Computed properties of PdAg3Au2Sn2 (Pm)

This crystal was derived from PdAg3Cu2Sn2 (Pm; itself made from Ag3Sn by substitution) by replacing Cu by Au.

Method
The geometry is from PBE (VASP, 500 eV cutoff) under symmetry constraints. Values from the machine-learned potential PET-OMat-S follow a separate relaxation.

Computing times, on virtual CPUs of a shared server
Method | k-points | One run
PBE (VASP) | 7×8×6 | 2.7 min on 6 CPUs
PET-OMat-S | n/a | under 1 s on 1 CPU
One run is the wall time to compute the 8-atom cell from scratch, at fixed geometry with those k-points, plus any analysis of its bands, orbitals and charges, which differs between methods.

The density of states is a broadened average over interpolated bands, and can be 20% or more from the value at the Fermi level itself.

Properties
Formation energy (eV/atom): PBE gives −0.125, PET-OMat-S gives −0.137
Volume per atom (Å³): PBE gives 18.85, PET-OMat-S gives 18.92
Bulk modulus (GPa): PET-OMat-S gives 89
Density of states at E_F (states/eV per atom): PBE gives 0.30

It has no band gap in PBE.

Stability
At 0 K, PET-OMat-S finds no imaginary vibration in a supercell of 64 atoms.

Structure
The crystal is monoclinic (Pm). Its primitive cell in JSON:
{"lattice_angstrom": [[5.1963, 0.0, -0.0196], [0.0, 4.7831, 0.0], [-0.0228, 0.0, 6.0672]], "species": ["Au", "Au", "Pd", "Ag", "Ag", "Ag", "Sn", "Sn"], "fractional": [[0.6771, 0.0, 0.4976], [0.1594, 0.0, 0.7529], [0.1754, 0.0, 0.252], [0.3258, 0.5, 0.9958], [0.8301, 0.5, 0.7527], [0.8403, 0.5, 0.2472], [0.6657, 0.0, 0.012], [0.3263, 0.5, 0.4899]]}